Tetragonal BaTiSb2 from first principles

BaTiSb2 was built from BaMnSb2 (I4/mmm) by replacing Mn by Ti.

Structure relaxed by PBE in the program VASP. Relaxed separately: the machine-learned potential SevenNet-l3i5.

Computing times, on virtual CPUs of a shared server
Method | k-points | One run
PBE (VASP) | 8×8×8 | 1.9 min on 4 CPUs
SevenNet-l3i5 | n/a | under 1 s on 1 CPU
One run is the wall time to compute the 8-atom cell from scratch, at fixed geometry with those k-points, plus any analysis of its bands, orbitals and charges, which differs between methods.

The density of states is a broadened average over interpolated bands, and can be 20% or more from the value at the Fermi level itself.

The crystal is tetragonal (I4/mmm). Its primitive cell in POSCAR format:
BaTiSb2
1.0
-3.1488 0 3.1488
-3.1488 0 -3.1488
0 -12.6196 3.1488
Ti Sb Ba
2 4 2
Direct
0.25 0.25 0.5
0.75 0.75 0.5
0.6831 0.3169 0.6339
0.3169 0.6831 0.3661
0 0.5 0
0.5 0 0
0.8892 0.1108 0.2216
0.1108 0.8892 0.7784

Formation energy (eV/atom): PBE gives −0.627, SevenNet-l3i5 gives −0.686
Volume per atom (Å³): PBE gives 31.28, SevenNet-l3i5 gives 31.30
Bulk modulus (GPa): SevenNet-l3i5 gives 40
Density of states at E_F (states/eV per atom): PBE gives 0.93

It has no band gap in PBE, and the states at the Fermi level are mainly Ti d.

At 0 K, SevenNet-l3i5 finds it unstable, with imaginary vibration at the zone centre (down to 64i cm⁻¹).